Relaxed structures: Mo2SeTe3

The amount of Bi in Mo2SeTe3 was varied, by putting it in place of one Te atom (site 3 of 6) in cells of 24 and 12 atoms. In each cell the atoms and the lattice relaxed.

Mo2SeTe3 (Pm), relaxed in r2SCAN+D3(BJ) (VASP):
{"group": "Pm", "cell": {"a": 6.244, "b": 3.436, "c": 13.65, "beta": 90.15}, "sites": [["Mo", "1a", 0.2162, 0, 0.9977], ["Mo", "1a", 0.6517, 0, 0.5092], ["Mo", "1b", 0.2823, 0.5, 0.522], ["Mo", "1b", 0.8548, 0.5, 0.9837], ["Se", "1a", 0.3851, 0, 0.6482], ["Se", "1b", 0.8886, 0.5, 0.6066], ["Te", "1a", 0.036, 0, 0.4028], ["Te", "1a", 0.6078, 0, 0.0991], ["Te", "1a", 0.9543, 0, 0.8393], ["Te", "1b", 0.1153, 0.5, 0.1423], ["Te", "1b", 0.4634, 0.5, 0.8834], ["Te", "1b", 0.5446, 0.5, 0.3657]]}

Mo2SeTe3 (Pm), relaxed in rev-vdW-DF2 (VASP):
{"group": "Pm", "cell": {"a": 6.263, "b": 3.437, "c": 13.564, "beta": 90.26}, "sites": [["Mo", "1a", 0.2146, 0, 0.9978], ["Mo", "1a", 0.6524, 0, 0.5094], ["Mo", "1b", 0.2825, 0.5, 0.5224], ["Mo", "1b", 0.8546, 0.5, 0.9833], ["Se", "1a", 0.3881, 0, 0.6508], ["Se", "1b", 0.8912, 0.5, 0.6073], ["Te", "1a", 0.0361, 0, 0.4021], ["Te", "1a", 0.6072, 0, 0.0998], ["Te", "1a", 0.9539, 0, 0.8364], ["Te", "1b", 0.1137, 0.5, 0.1447], ["Te", "1b", 0.4623, 0.5, 0.8824], ["Te", "1b", 0.5435, 0.5, 0.3636]]}

Mo2SeTe3 (Pm), relaxed in LDA (CP2K):
{"group": "Pm", "cell": {"a": 6.2, "b": 3.417, "c": 13.352, "beta": 90.27}, "sites": [["Mo", "1a", 0.2129, 0, 0.9967], ["Mo", "1a", 0.653, 0, 0.511], ["Mo", "1b", 0.2829, 0.5, 0.5242], ["Mo", "1b", 0.8547, 0.5, 0.9819], ["Se", "1a", 0.389, 0, 0.6527], ["Se", "1b", 0.8924, 0.5, 0.6079], ["Te", "1a", 0.037, 0, 0.4033], ["Te", "1a", 0.6068, 0, 0.0987], ["Te", "1a", 0.9527, 0, 0.8336], ["Te", "1b", 0.1135, 0.5, 0.1451], ["Te", "1b", 0.4612, 0.5, 0.8812], ["Te", "1b", 0.5441, 0.5, 0.3638]]}

Bi substituting for Te (site 3 of 6) in Mo2SeTe3 (Pm), 8.33% Bi, relaxed in r2SCAN+D3(BJ) (VASP):
24
Lattice="0 -6.8366 0 6.2542 -3.4183 0.1152 -0.3041 3.4183 13.6167" pbc="T T T"
Te 3.761 -6.837 1.424
Te 3.762 -3.418 1.42
Te 0.64 -5.125 1.976
Te 0.64 -1.712 1.976
Te 3.314 -5.128 5.038
Te 3.314 -1.709 5.038
Te 0.125 -3.418 5.497
Te 0.124 0 5.5
Mo 3.947 -6.837 7.015
Mo 3.945 -3.418 7.013
Mo 1.637 -5.125 7.146
Mo 1.637 -1.712 7.146
Se 5.407 -5.131 8.361
Se 5.407 -1.705 8.361
Se 2.251 -3.418 8.888
Se 2.25 0 8.885
Bi 5.693 -6.837 11.348
Te 5.703 -3.418 11.526
Te 2.593 -5.123 12.104
Te 2.593 -1.714 12.104
Mo 5.013 -5.126 13.499
Mo 5.013 -1.71 13.499
Mo 1.008 -3.418 13.63
Mo 1.015 0 13.621

Bi substituting for Te (site 3 of 6) in Mo2SeTe3 (Pm), 8.33% Bi, relaxed in rev-vdW-DF2 (VASP):
24
Lattice="0 -6.8338 0 6.2721 -3.4169 -0.0436 -0.6505 3.4169 13.6005" pbc="T T T"
Mo 1.13 -6.834 0.003
Mo 1.142 -3.417 -0.008
Te 3.628 -6.834 1.343
Te 3.63 -3.417 1.338
Te 0.495 -5.122 1.997
Te 0.495 -1.711 1.997
Te 3.276 -5.124 4.911
Te 3.276 -1.71 4.911
Te 0.094 -3.417 5.466
Te 0.093 0 5.471
Mo 3.966 -6.834 6.891
Mo 3.966 -3.417 6.895
Mo 1.651 -5.121 7.079
Mo 1.651 -1.713 7.079
Se 5.476 -5.13 8.201
Se 5.476 -1.704 8.201
Se 2.31 -3.417 8.827
Se 2.306 0 8.822
Bi 5.156 -6.834 11.159
Te 5.165 -3.417 11.345
Te 2.033 -5.12 12.026
Te 2.033 -1.714 12.026
Mo 4.506 -5.124 13.351
Mo 4.506 -1.709 13.351

Bi substituting for Te (site 3 of 6) in Mo2SeTe3 (Pm), 8.33% Bi, relaxed in LDA (CP2K):
24
Lattice="0 -6.7951 0 6.2055 -3.3976 0.0989 -0.3329 3.3976 13.38" pbc="T T T"
Te 3.737 -6.795 1.392
Te 3.738 -3.398 1.389
Te 0.638 -5.094 1.98
Te 0.638 -1.702 1.98
Te 3.258 -5.096 4.91
Te 3.258 -1.699 4.91
Te 0.102 -3.398 5.4
Te 0.101 0 5.404
Mo 3.896 -6.795 6.892
Mo 3.894 -3.398 6.893
Mo 1.601 -5.093 7.036
Mo 1.601 -1.702 7.036
Se 5.359 -5.101 8.21
Se 5.359 -1.694 8.21
Se 2.225 -3.398 8.77
Se 2.228 0 8.767
Bi 5.618 -6.795 11.1
Te 5.628 -3.398 11.259
Te 2.541 -5.091 11.864
Te 2.541 -1.704 11.864
Mo 4.956 -5.099 13.236
Mo 4.956 -1.696 13.236
Mo 0.961 -3.398 13.388
Mo 0.972 0 13.379

Bi substituting for Te (site 3 of 6) in Mo2SeTe3 (Pm), 16.7% Bi, relaxed in r2SCAN+D3(BJ) (VASP):
12
Lattice="0 -3.4171 0 -6.2333 0 0.0617 0.6833 0 -13.6765" pbc="T T T"
Mo -4.424 0 -13.611
Te -1.932 0 -12.278
Te -5.044 -1.709 -11.619
Te -2.299 -1.709 -8.659
Te -5.468 0 -8.105
Mo -1.622 0 -6.695
Mo -3.916 -1.709 -6.505
Se -0.12 -1.709 -5.39
Se -3.269 0 -4.777
Bi -0.493 0 -2.367
Te -3.595 -1.709 -1.504
Mo -1.12 -1.709 -0.179

Bi substituting for Te (site 3 of 6) in Mo2SeTe3 (Pm), 16.7% Bi, relaxed in rev-vdW-DF2 (VASP):
12
Lattice="0 -3.4168 0 -6.249 0 0.0688 0.7008 0 -13.6579" pbc="T T T"
Mo -4.441 0 -13.573
Te -1.94 0 -12.242
Te -5.067 -1.708 -11.561
Te -2.29 -1.708 -8.677
Te -5.459 0 -8.103
Mo -1.602 0 -6.695
Mo -3.902 -1.708 -6.496
Se -0.086 -1.708 -5.384
Se -3.243 0 -4.75
Bi -0.503 0 -2.382
Te -3.621 -1.708 -1.501
Mo -1.135 -1.708 -0.172

Bi substituting for Te (site 3 of 6) in Mo2SeTe3 (Pm), 16.7% Bi, relaxed in LDA (CP2K):
12
Lattice="0 -3.3912 0 -6.1881 0 0.0628 0.6829 0 -13.452" pbc="T T T"
Mo -4.397 0 -13.39
Te -1.918 0 -12.075
Te -5.008 -1.696 -11.387
Te -2.29 -1.696 -8.548
Te -5.428 0 -7.968
Mo -1.611 0 -6.576
Mo -3.889 -1.696 -6.377
Se -0.11 -1.696 -5.294
Se -3.233 0 -4.656
Bi -0.482 0 -2.368
Te -3.564 -1.696 -1.502
Mo -1.1 -1.696 -0.192
